Crystal record: AgTlInAlF6 (F-43m)

This crystal was derived from NaTl2AlF6 (Fm-3m) by replacing Na by Ag, then replacing 50% of the Tl by In in an ordered pattern.

Method
HSE06: hybrid DFT (our DFT code), gave the structure
r2SCAN: meta-GGA DFT (our DFT code), relaxed for itself
PET-MAD-S 1.6: machine-learned potential, relaxed for itself
LAK: meta-GGA DFT (VASP), relaxed for itself

Computing times, on virtual CPUs of a shared AMD EPYC server
Method | k-points | One run
HSE06 (our DFT code) | 5×5×5 | 55 s on 2 CPUs
r2SCAN (our DFT code) | 5×5×5 | 23 s on 1 CPU
LAK (VASP) | 5×5×5 | not given
rMS-RPBEl (VASP) | 5×5×5 | not given
HISS (our DFT code) | 3×3×3 | 51 s on 1 CPU
HSE06+BSE (VASP) | 7×7×7 | not given
PET-MAD-S 1.6 | n/a | 1 s on 1 CPU
One run is the wall time to compute the 10-atom cell from scratch, at fixed geometry with those k-points, plus any analysis of its bands, orbitals and charges, which differs between methods. Semilocal runs correct the energies, forces and stresses of HISS (our DFT code) for a coarse k-mesh, and a single run's time leaves them out. The time of a method with +BSE in its name includes its semilocal bands and screening, but not the run whose gap it borrows.

A machine-learned potential finds that this structure, once disturbed, distorts and gains at least 10 meV per atom. Spin-orbit coupling is left out of the properties listed below, though the crystal holds Tl.

Properties
Method | Band gap (eV) | Formation energy (eV/atom) | Volume per atom (Å³) | Harmonic-mean electron mass (m_e)
HSE06 | 4.10 | −2.428 | 15.85 | n/a
r2SCAN | 3.37 | −2.545 | 15.27 | 0.544
PET-MAD-S 1.6 | n/a | −2.571 | 15.19 | n/a
LAK | 3.38 | −2.741 | 15.66 | 0.551

In HSE06 the gap is direct. Excitons were added by the Bethe-Salpeter equation (HSE06+BSE, in VASP), on PBEsol bands moved rigidly to the gap of HSE06. In tests, such excitons' binding energies lay up to 35% above those of published calculations. The ions are held still. In a polar crystal their screening weakens the real binding, at times severalfold if it is well under 1 eV. HSE06's gap is often 1 to 3 eV too narrow in a wide-gap crystal, and about 1 eV in a thin film, which puts the excitons too low by as much, and an index up to 15% too high. In HSE06+BSE, the lowest direct exciton's binding energy is 1.51 eV and the lowest bright exciton's energy is 3.59 eV. The binding energy counts from the smallest direct gap, and that exciton is dark or weak.

Stability
At 0 K, HSE06 finds a vibration that is very soft or unstable.

Structure
The crystal is cubic (F-43m). Its primitive cell in extended XYZ format, in Å:
10
Lattice="0 4.2954 4.2954 4.2954 0 4.2954 4.2954 4.2954 0" pbc="T T T"
F 2.476 4.295 4.295
F 6.115 4.295 4.295
F 4.295 2.476 4.295
F 4.295 6.115 4.295
F 4.295 4.295 2.476
F 4.295 4.295 6.115
Ag 0 0 0
Al 4.295 4.295 4.295
In 2.148 2.148 2.148
Tl 6.443 6.443 6.443

Al has 6 F at 1.82 Å; Ag has 6 F at 2.48 Å.